Tetragonal MgGeO3 from first principles

MgGeO3 was built from MgHfO3 (I4/mcm; itself made from SrTiO3 by substitution) by replacing Hf by Ti, then replacing Ti by Ge.

PBE: plane-wave DFT (VASP), gave the structure
MACE-MPA-0: machine-learned potential, relaxed for itself
LAK: meta-GGA DFT (VASP), at the PBE geometry

Computing times, on virtual CPUs of a shared server
Method | k-points | One run
PBE (VASP) | 7×7×7 | 3.7 min on 1 CPU
LAK (VASP) | 7×7×7 | 6.1 min on 2 CPUs
MACE-MPA-0 | n/a | under 1 s on 1 CPU
One run is the wall time to compute the 10-atom cell from scratch, at fixed geometry with those k-points, plus any analysis of its bands, orbitals and charges, which differs between methods.

A machine-learned potential finds that this structure, once disturbed, distorts and gains at least 161 meV per atom.

The crystal is tetragonal (I4/mcm). Its primitive cell in fractional coordinates:
a, b, c = 5.203, 5.203, 5.203 Å; α, β, γ = 120.24°, 120.24°, 89.58°
O 0.8284 0.3284 0.1568
O 0.3284 0.1716 0.5
O 0.6716 0.8284 0.5
O 0.1716 0.6716 0.8432
O 0.75 0.75 0
O 0.25 0.25 0
Mg 0.75 0.25 0.5
Mg 0.25 0.75 0.5
Ge 0 0 0
Ge 0.5 0.5 0

Mg has 8 O at 2.23 to 2.59 Å; Ge has 6 O at 1.85 to 1.92 Å.

Property | PBE | MACE-MPA-0 | LAK
Band gap (eV) | 2.20 | n/a | 3.14
Formation energy (eV/atom) | −1.850 | −2.009 | n/a
Volume per atom (Å³) | 9.92 | 9.85 | n/a
Harmonic-mean electron mass (m_e) | 0.290 | n/a | 0.318

In PBE the gap is direct; the valence edge is mainly O p; the conduction edge is mainly Ge s, O s and O p.

A sample of this composition has been made, with a cell that fits Pbca (Hunt et al., 2020).

At 0 K, MACE-MPA-0 finds it unstable, with imaginary vibration at the zone centre (down to 288i cm⁻¹).